Relaxed structures: MnGa2S4

Biaxial strain was applied to MnGa2S4 in the (001) plane. Positive strain is tensile. The atoms and the rest of the lattice relaxed, so that the only stress is the imposed one.

MnGa2S4 (I-4), spin-polarized, relaxed in r2SCAN+rVV10:
{"group": "I-4", "cell": {"a": 5.414, "c": 10.235}, "sites": [["Ga", "2b", 0, 0, 0.5], ["Ga", "2d", 0, 0.5, 0.75], ["Mn", "2a", 0, 0, 0], ["S", "8g", 0.2373, 0.7573, 0.3678]]}

MnGa2S4 (I-4), -3% biaxial strain in the (001) plane, spin-polarized, relaxed in HSE06:
{"group": "I-4", "cell": {"a": 5.346, "c": 10.609}, "sites": [["Ga", "2b", 0, 0, 0.5], ["Ga", "2d", 0, 0.5, 0.75], ["Mn", "2a", 0, 0, 0], ["S", "8g", 0.2364, 0.7588, 0.3683]]}

MnGa2S4 (I-4), -3% biaxial strain in the (001) plane, spin-polarized, relaxed in PBEsol:
{"group": "I-4", "cell": {"a": 5.193, "c": 10.57}, "sites": [["Ga", "2b", 0, 0, 0.5], ["Ga", "2d", 0, 0.5, 0.75], ["Mn", "2a", 0, 0, 0], ["S", "8g", 0.2327, 0.744, 0.3671]]}

MnGa2S4 (I-4), -3% biaxial strain in the (001) plane, spin-polarized, relaxed in r2SCAN:
{"group": "I-4", "cell": {"a": 5.294, "c": 10.61}, "sites": [["Ga", "2b", 0, 0, 0.5], ["Ga", "2d", 0, 0.5, 0.75], ["Mn", "2a", 0, 0, 0], ["S", "8g", 0.2358, 0.7547, 0.3682]]}

MnGa2S4 (I-4), -3% biaxial strain in the (001) plane, spin-polarized, relaxed in r2SCAN+rVV10:
{"group": "I-4", "cell": {"a": 5.251, "c": 10.574}, "sites": [["Ga", "2b", 0, 0, 0.5], ["Ga", "2d", 0, 0.5, 0.75], ["Mn", "2a", 0, 0, 0], ["S", "8g", 0.2331, 0.7514, 0.3671]]}

MnGa2S4 (I-4), -1.5% biaxial strain in the (001) plane, spin-polarized, relaxed in HSE06:
{"group": "I-4", "cell": {"a": 5.428, "c": 10.448}, "sites": [["Ga", "2b", 0, 0, 0.5], ["Ga", "2d", 0, 0.5, 0.75], ["Mn", "2a", 0, 0, 0], ["S", "8g", 0.2381, 0.2386, 0.6313]]}

MnGa2S4 (I-4), -1.5% biaxial strain in the (001) plane, spin-polarized, relaxed in PBEsol:
{"group": "I-4", "cell": {"a": 5.273, "c": 10.415}, "sites": [["Ga", "2b", 0, 0, 0.5], ["Ga", "2d", 0, 0.5, 0.75], ["Mn", "2a", 0, 0, 0], ["S", "8g", 0.2351, 0.7472, 0.3676]]}

MnGa2S4 (I-4), -1.5% biaxial strain in the (001) plane, spin-polarized, relaxed in r2SCAN:
{"group": "I-4", "cell": {"a": 5.376, "c": 10.447}, "sites": [["Ga", "2b", 0, 0, 0.5], ["Ga", "2d", 0, 0.5, 0.75], ["Mn", "2a", 0, 0, 0], ["S", "8g", 0.2379, 0.7578, 0.3686]]}

MnGa2S4 (I-4), -1.5% biaxial strain in the (001) plane, spin-polarized, relaxed in r2SCAN+rVV10:
{"group": "I-4", "cell": {"a": 5.332, "c": 10.409}, "sites": [["Ga", "2b", 0, 0, 0.5], ["Ga", "2d", 0, 0.5, 0.75], ["Mn", "2a", 0, 0, 0], ["S", "8g", 0.2352, 0.7544, 0.3674]]}

MnGa2S4 (I-4), +1.5% biaxial strain in the (001) plane, spin-polarized, relaxed in HSE06:
{"group": "I-4", "cell": {"a": 5.594, "c": 10.104}, "sites": [["Ga", "2b", 0, 0, 0.5], ["Ga", "2d", 0, 0.5, 0.75], ["Mn", "2a", 0, 0, 0], ["S", "8g", 0.2322, 0.2429, 0.6303]]}

MnGa2S4 (I-4), +1.5% biaxial strain in the (001) plane, spin-polarized, relaxed in PBEsol:
{"group": "I-4", "cell": {"a": 5.434, "c": 10.086}, "sites": [["Ga", "2b", 0, 0, 0.5], ["Ga", "2d", 0, 0.5, 0.75], ["Mn", "2a", 0, 0, 0], ["S", "8g", 0.2398, 0.7534, 0.3686]]}

MnGa2S4 (I-4), +1.5% biaxial strain in the (001) plane, spin-polarized, relaxed in r2SCAN:
{"group": "I-4", "cell": {"a": 5.54, "c": 10.102}, "sites": [["Ga", "2b", 0, 0, 0.5], ["Ga", "2d", 0, 0.5, 0.75], ["Mn", "2a", 0, 0, 0], ["S", "8g", 0.2364, 0.242, 0.6305]]}

MnGa2S4 (I-4), +1.5% biaxial strain in the (001) plane, spin-polarized, relaxed in r2SCAN+rVV10:
{"group": "I-4", "cell": {"a": 5.495, "c": 10.055}, "sites": [["Ga", "2b", 0, 0, 0.5], ["Ga", "2d", 0, 0.5, 0.75], ["Mn", "2a", 0, 0, 0], ["S", "8g", 0.2393, 0.7601, 0.3681]]}

MnGa2S4 (I-4), +3% biaxial strain in the (001) plane, spin-polarized, relaxed in HSE06 (doubtful: two programs disagree under PBEsol):
{"group": "I-4", "cell": {"a": 5.676, "c": 9.923}, "sites": [["Ga", "2b", 0, 0, 0.5], ["Ga", "2d", 0, 0.5, 0.75], ["Mn", "2a", 0, 0, 0], ["S", "8g", 0.2294, 0.2448, 0.6298]]}

MnGa2S4 (I-4), +3% biaxial strain in the (001) plane, spin-polarized, relaxed in PBEsol (doubtful: two programs disagree under PBEsol):
{"group": "I-4", "cell": {"a": 5.514, "c": 9.912}, "sites": [["Ga", "2b", 0, 0, 0.5], ["Ga", "2d", 0, 0.5, 0.75], ["Mn", "2a", 0, 0, 0], ["S", "8g", 0.242, 0.7563, 0.369]]}

MnGa2S4 (I-4), +3% biaxial strain in the (001) plane, spin-polarized, relaxed in r2SCAN (doubtful: two programs disagree under PBEsol):
{"group": "I-4", "cell": {"a": 5.622, "c": 9.918}, "sites": [["Ga", "2b", 0, 0, 0.5], ["Ga", "2d", 0, 0.5, 0.75], ["Mn", "2a", 0, 0, 0], ["S", "8g", 0.2336, 0.2439, 0.6301]]}

MnGa2S4 (I-4), +3% biaxial strain in the (001) plane, spin-polarized, relaxed in r2SCAN+rVV10:
{"group": "I-4", "cell": {"a": 5.576, "c": 9.865}, "sites": [["Ga", "2b", 0, 0, 0.5], ["Ga", "2d", 0, 0.5, 0.75], ["Mn", "2a", 0, 0, 0], ["S", "8g", 0.2372, 0.2411, 0.6316]]}

MnGa2S4 (I-4), +3% biaxial strain in the (001) plane, other dimensions held, spin-polarized, relaxed in HSE06:
{"group": "I-4", "cell": {"a": 5.676, "c": 10.281}, "sites": [["Ga", "2b", 0, 0, 0.5], ["Ga", "2d", 0, 0.5, 0.75], ["Mn", "2a", 0, 0, 0], ["S", "8g", 0.2259, 0.2478, 0.6276]]}

MnGa2S4 (I-4), +3% biaxial strain in the (001) plane, other dimensions held, spin-polarized, relaxed in PBEsol:
{"group": "I-4", "cell": {"a": 5.514, "c": 10.254}, "sites": [["Ga", "2b", 0, 0, 0.5], ["Ga", "2d", 0, 0.5, 0.75], ["Mn", "2a", 0, 0, 0], ["S", "8g", 0.2403, 0.2452, 0.6287]]}

MnGa2S4 (I-4), +3% biaxial strain in the (001) plane, other dimensions held, spin-polarized, relaxed in r2SCAN:
{"group": "I-4", "cell": {"a": 5.622, "c": 10.278}, "sites": [["Ga", "2b", 0, 0, 0.5], ["Ga", "2d", 0, 0.5, 0.75], ["Mn", "2a", 0, 0, 0], ["S", "8g", 0.2303, 0.2469, 0.628]]}

MnGa2S4 (I-4), +3% biaxial strain in the (001) plane, other dimensions held, spin-polarized, relaxed in r2SCAN+rVV10:
{"group": "I-4", "cell": {"a": 5.576, "c": 10.235}, "sites": [["Ga", "2b", 0, 0, 0.5], ["Ga", "2d", 0, 0.5, 0.75], ["Mn", "2a", 0, 0, 0], ["S", "8g", 0.2338, 0.2441, 0.6294]]}
